Orthorhombic TiV2NbSi8 from first principles

TiV2NbSi8 was modelled from TiTa2NbSi8 (Pmm2; itself made from TiSi2 by substitution) by replacing Ta by V.

Method
Structure relaxed by r2SCAN in the program VASP. Also run on that structure: revTPSS (VASP). Relaxed separately: PBE (VASP) and the machine-learned potential MACE-MPA-0.

Computing times, on virtual CPUs of a shared server
Method | k-points | One run
r2SCAN (VASP) | 10×10×3 | 3.5 min on 6 CPUs
PBE (VASP) | 10×10×3 | 4.4 min on 2 CPUs
revTPSS (VASP) | 10×10×3 | 30 min on 2 CPUs
MACE-MPA-0 | n/a | under 1 s on 1 CPU
One run is the wall time to compute the 12-atom cell from scratch, at fixed geometry with those k-points, plus any analysis of its bands, orbitals and charges, which differs between methods.

The density of states is a broadened average over interpolated bands, and can be 20% or more from the value at the Fermi level itself.

Structure
The crystal is orthorhombic (Pmm2). Its primitive cell in fractional coordinates:
a, b, c = 3.462, 3.556, 13.38 Å; α, β, γ = 90°, 90°, 90°
Si 0.5 0 0.058
Si 0.5 0.5 0.9393
Si 0.5 0 0.7577
Si 0.5 0.5 0.2389
Si 0 0 0.5655
Si 0 0.5 0.4472
Si 0 0 0.2352
Si 0 0.5 0.7599
Ti 0.5 0.5 0.6125
Nb 0.5 0 0.3866
V 0 0 0.8996
V 0 0.5 0.0995

Stability
At 0 K, MACE-MPA-0 finds no imaginary vibration in a supercell of 48 atoms.

Properties
Method | Formation energy (eV/atom) | Volume per atom (Å³) | Bulk modulus (GPa) | Density of states within 0.4 eV of E_F (states/eV per atom)
r2SCAN | −0.360 | 13.73 | n/a | 0.46
PBE | −0.383 | 13.93 | n/a | 0.54
MACE-MPA-0 | −0.411 | 13.71 | 145 | n/a
revTPSS | n/a | n/a | n/a | 0.51

It has no band gap in r2SCAN.